Relaxed structures: Sr2ZrTiO6

In Sr2ZrTiO6, every Ti atom was replaced by Sn, Hf or Pb. Each began in the structure of Sr2ZrTiO6, and the atoms and the lattice relaxed within its symmetry.

Sr2ZrHfO6 (Pmm2), unstable to distortion according to a learned potential, relaxed in PBE (VASP):
{"group": "Pmm2", "cell": {"a": 4.15, "b": 8.304, "c": 4.181}, "sites": [["Hf", "1a", 0, 0, 0.9192], ["O", "1a", 0, 0, 0.4317], ["O", "1b", 0, 0.5, 0.4348], ["O", "1c", 0.5, 0, 0.9454], ["O", "1d", 0.5, 0.5, 0.9578], ["O", "2g", 0, 0.2484, 0.9508], ["Sr", "2h", 0.5, 0.2485, 0.3845], ["Zr", "1b", 0, 0.5, 0.9204]]}

Sr2ZrPbO6 (Pmm2), unstable to distortion according to a learned potential, relaxed in PBE (VASP):
{"group": "Pmm2", "cell": {"a": 4.199, "b": 8.417, "c": 4.329}, "sites": [["O", "1a", 0, 0, 0.4317], ["O", "1b", 0, 0.5, 0.4374], ["O", "1c", 0.5, 0, 0.9992], ["O", "1d", 0.5, 0.5, 0.9613], ["O", "2g", 0, 0.2565, 0.9626], ["Pb", "1a", 0, 0, 0.9164], ["Sr", "2h", 0.5, 0.2544, 0.3524], ["Zr", "1b", 0, 0.5, 0.904]]}

Sr2ZrPbO6 (Pmm2), held on the lattice of Sr2ZrTiO6, relaxed in PBE (VASP):
{"group": "Pmm2", "cell": {"a": 4.06, "b": 8.034, "c": 4.179}, "sites": [["O", "1a", 0, 0, 0.4247], ["O", "1b", 0, 0.5, 0.4248], ["O", "1c", 0.5, 0, 0.9889], ["O", "1d", 0.5, 0.5, 0.9548], ["O", "2g", 0, 0.2544, 0.952], ["Pb", "1a", 0, 0, 0.9129], ["Sr", "2h", 0.5, 0.2528, 0.3825], ["Zr", "1b", 0, 0.5, 0.9049]]}
